Relaxed structures: Ta2Ru2Ni3Si8

Biaxial strain was applied to Ta2Ru2Ni3Si8 in the (0001) plane. Positive strain is tensile. The atoms and the rest of the lattice relaxed, so that the only stress is the imposed one.

Ta2Ru2Ni3Si8 (R3m), +0.5% biaxial strain in the (0001) plane, relaxed in PBEsol (Quantum ESPRESSO):
{"group": "R3m", "cell": {"a": 3.896, "c": 50.169}, "sites": [["Ni", "3a", 0, 0, 0.398], ["Ni", "3a", 0, 0, 0.6026], ["Ni", "3a", 0, 0, 0.9961], ["Ru", "3a", 0, 0, 0.2046], ["Ru", "3a", 0, 0, 0.7983], ["Si", "3a", 0, 0, 0.0484], ["Si", "3a", 0, 0, 0.1511], ["Si", "3a", 0, 0, 0.2523], ["Si", "3a", 0, 0, 0.4458], ["Si", "3a", 0, 0, 0.555], ["Si", "3a", 0, 0, 0.6492], ["Si", "3a", 0, 0, 0.7501], ["Si", "3a", 0, 0, 0.9496], ["Ta", "3a", 0, 0, 0.3485], ["Ta", "3a", 0, 0, 0.8505]]}

Ta2Ru2Ni3Si8 (R3m), +1% biaxial strain in the (0001) plane, relaxed in PBEsol (Quantum ESPRESSO):
{"group": "R3m", "cell": {"a": 3.916, "c": 49.899}, "sites": [["Ni", "3a", 0, 0, 0.3979], ["Ni", "3a", 0, 0, 0.6026], ["Ni", "3a", 0, 0, 0.9963], ["Ru", "3a", 0, 0, 0.2046], ["Ru", "3a", 0, 0, 0.7983], ["Si", "3a", 0, 0, 0.0485], ["Si", "3a", 0, 0, 0.151], ["Si", "3a", 0, 0, 0.2524], ["Si", "3a", 0, 0, 0.4462], ["Si", "3a", 0, 0, 0.5545], ["Si", "3a", 0, 0, 0.6493], ["Si", "3a", 0, 0, 0.7499], ["Si", "3a", 0, 0, 0.9494], ["Ta", "3a", 0, 0, 0.3484], ["Ta", "3a", 0, 0, 0.8506]]}

Ta2Ru2Ni3Si8 (R3m), +1.5% biaxial strain in the (0001) plane, relaxed in PBEsol (Quantum ESPRESSO):
{"group": "R3m", "cell": {"a": 3.935, "c": 49.616}, "sites": [["Ni", "3a", 0, 0, 0.3979], ["Ni", "3a", 0, 0, 0.6026], ["Ni", "3a", 0, 0, 0.9964], ["Ru", "3a", 0, 0, 0.2046], ["Ru", "3a", 0, 0, 0.7982], ["Si", "3a", 0, 0, 0.0486], ["Si", "3a", 0, 0, 0.151], ["Si", "3a", 0, 0, 0.2526], ["Si", "3a", 0, 0, 0.4466], ["Si", "3a", 0, 0, 0.5541], ["Si", "3a", 0, 0, 0.6495], ["Si", "3a", 0, 0, 0.7498], ["Si", "3a", 0, 0, 0.9492], ["Ta", "3a", 0, 0, 0.3483], ["Ta", "3a", 0, 0, 0.8507]]}

Ta2Ru2Ni3Si8 (R3m), +1.5% biaxial strain in the (0001) plane, other dimensions held, relaxed in PBEsol (Quantum ESPRESSO):
{"group": "R3m", "cell": {"a": 3.935, "c": 50.435}, "sites": [["Ni", "3a", 0, 0, 0.3978], ["Ni", "3a", 0, 0, 0.6026], ["Ni", "3a", 0, 0, 0.9964], ["Ru", "3a", 0, 0, 0.2045], ["Ru", "3a", 0, 0, 0.7984], ["Si", "3a", 0, 0, 0.0483], ["Si", "3a", 0, 0, 0.1512], ["Si", "3a", 0, 0, 0.2521], ["Si", "3a", 0, 0, 0.4462], ["Si", "3a", 0, 0, 0.5544], ["Si", "3a", 0, 0, 0.6493], ["Si", "3a", 0, 0, 0.7502], ["Si", "3a", 0, 0, 0.9494], ["Ta", "3a", 0, 0, 0.3485], ["Ta", "3a", 0, 0, 0.8506]]}
